Computed properties of Y4Sc2AlInN8 (Pm)

Y4Sc2AlInN8 was derived from Y2ScAlN4 (R3m; itself made from ScN by substitution) by replacing 50% of the Al by In in an ordered pattern.

The geometry is from PBE (VASP, 520 eV cutoff) under symmetry constraints. Values from the machine-learned potential MACE-MPA-0 follow a separate relaxation.

Computing times, on virtual CPUs of a shared server
Method | k-points | One run
PBE (VASP) | 8×5×3 | 3.2 min on 4 CPUs
MACE-MPA-0 | n/a | under 1 s on 1 CPU
One run is the wall time to compute the 16-atom cell from scratch, at fixed geometry with those k-points, plus any analysis of its bands, orbitals and charges, which differs between methods.

The crystal is monoclinic (Pm). Its primitive cell in POSCAR format:
Y4Sc2AlInN8
1.0
3.3444 0 0
0 -5.7789 0.0152
0 1.9548 -10.7252
N In Al Sc Y
8 1 1 2 4
Direct
0.5 0.8718 0.123
0 0.3745 0.1212
0 0.1295 0.3916
0.5 0.635 0.3891
0 0.8648 0.628
0.5 0.4019 0.6273
0.5 0.0971 0.8577
0 0.6308 0.8556
0 0.2469 0.7429
0.5 0.7471 0.745
0.5 0.9973 0.5105
0 0.5086 0.5141
0 0.9939 0.9898
0.5 0.4956 0.9878
0 0.7521 0.2573
0.5 0.2532 0.2591

Y has 6 N at 2.33 to 2.48 Å; Sc has 6 N at 2.20 to 2.45 Å; Al has 6 N at 2.17 to 2.28 Å.

Method | Band gap (eV) | Formation energy (eV/atom) | Volume per atom (Å³) | Harmonic-mean hole mass (m_e)
PBE | 0.64 | −1.352 | 12.95 | 0.67
MACE-MPA-0 | n/a | −1.379 | 12.93 | n/a

In PBE the gap is nearly direct in this ordered cell; the valence edge is mainly N p; the conduction edge is mainly Y d and Sc d.

At 0 K, MACE-MPA-0 finds it unstable, with imaginary vibration at the zone centre (down to 64i cm⁻¹). Its PBE energy of mixing from Y2ScAlN4 and Y2ScInN4 in the R3m structure is +11 meV/atom.